Crystal record: Ti3AlCu12 (Fmm2)

This crystal was built from TiCu3 (Pmmn) by replacing 25% of the Ti by Al in an ordered pattern.

How was it computed?
We optimised the atoms and lattice with plane-wave r2SCAN in VASP, keeping the symmetry. For comparison we relaxed it with the machine-learned potential PET-MAD-S 1.6.

Computing times, on virtual CPUs of a shared Intel Xeon server
Method | k-points | One run
r2SCAN (VASP) | 6×6×6 | not given
r2SCAN (GPAW) | 6×6×6 | 8.6 min on 8 CPUs
PET-MAD-S 1.6 | n/a | under 1 s on 1 CPU
One run is the wall time to compute the 16-atom cell from scratch, at fixed geometry with those k-points, plus any analysis of its bands, orbitals and charges, which differs between methods.

The density of states is a broadened average over interpolated bands, and can be 20% or more from the value at the Fermi level itself.

Where are the atoms?
data_Ti3AlCu12
_symmetry_space_group_name_H-M 'Fmm2'
_symmetry_Int_Tables_number 42
_cell_length_a 8.568
_cell_length_b 10.444
_cell_length_c 8.94
_cell_angle_alpha 90
_cell_angle_beta 90
_cell_angle_gamma 90
loop_
_atom_site_label
_atom_site_fract_x
_atom_site_fract_y
_atom_site_fract_z
Al1 0 0 0.9255
Ti1 0 0 0.4241
Ti2 0.25 0.25 0.0776
Cu1 0 0.2511 0.4118
Cu2 0.2479 0 0.0858
Cu3 0 0.3759 0.1705
Cu4 0 0.1262 0.1697
Cu5 0.2521 0.1225 0.3299

What is known of its stability?
At 0 K, PET-MAD-S 1.6 finds no imaginary vibration at the zone centre. Its r2SCAN energy of mixing from TiCu3 and AlCu3 in the Pmmn structure is +16 meV/atom.

What does the calculation predict?
Method | Formation energy (eV/atom) | Volume per atom (Å³) | Bulk modulus (GPa) | Density of states within 0.4 eV of E_F (states/eV per atom)
r2SCAN | −0.105 | 12.50 | n/a | 0.47
PET-MAD-S 1.6 | −0.107 | 12.49 | 137 | n/a

It has no band gap in r2SCAN, and the states at the Fermi level are mainly Ti d and Cu d. The force field EAM disagrees on the bulk modulus, giving 78 GPa.